Crystal record: Li6SiWO8 (P-42m)

This crystal was modelled from Li6GeWS8 (P-42m; itself made from Li3NbS4 by substitution) by replacing Ge by Si, then replacing S by O.

How was it computed?
The geometry is from PBE (420 eV cutoff) under symmetry constraints. Single-point runs followed with r2SCAN. Values from the machine-learned potential PET-OMAD-S follow a separate relaxation.

Computing times, on virtual CPUs of a shared Intel Xeon (Granite Rapids) server
Method | k-points | One run
PBE | 5×5×3 | 62 s on 1 CPU
r2SCAN | 5×5×3 | 38 s on 1 CPU
PET-OMAD-S | n/a | under 1 s on 1 CPU
One run is the wall time to compute the 16-atom cell from scratch, at fixed geometry with those k-points, plus any analysis of its bands, orbitals and charges, which differs between methods.

A machine-learned potential finds that this structure, once disturbed, distorts and gains at least 114 meV per atom. Spin-orbit coupling is left out of the properties listed below, though the crystal holds W.

What does the calculation predict?
Property | Method and value
Band gap (eV) | PBE gives 0.13, r2SCAN gives 0.33
Formation energy (eV/atom) | PBE gives −2.010
Volume per atom (Å³) | PBE gives 19.11, PET-OMAD-S gives 17.57
Harmonic-mean electron mass (m_e) | r2SCAN gives 2.462
Harmonic-mean hole mass (m_e) | r2SCAN gives 4.26

What is known of its stability?
At 0 K, PET-OMAD-S finds it unstable, with imaginary vibration at the zone centre (down to 130i cm⁻¹).

Where are the atoms?
The crystal is tetragonal (P-42m). Its primitive cell in POSCAR format:
Li6SiWO8
1.0
0 -5.2536 0
5.2536 0 0
0 0 11.0789
Li O Si W
6 8 1 1
Direct
0 0.5 0
0.5 0 0
0 0 0.2944
0 0.5 0.5
0.5 0 0.5
0 0 0.7056
0.7943 0.7943 0.0839
0.2057 0.2057 0.0839
0.8217 0.1783 0.411
0.1783 0.8217 0.411
0.8217 0.8217 0.589
0.1783 0.1783 0.589
0.7943 0.2057 0.9161
0.2057 0.7943 0.9161
0 0 0.5
0 0 0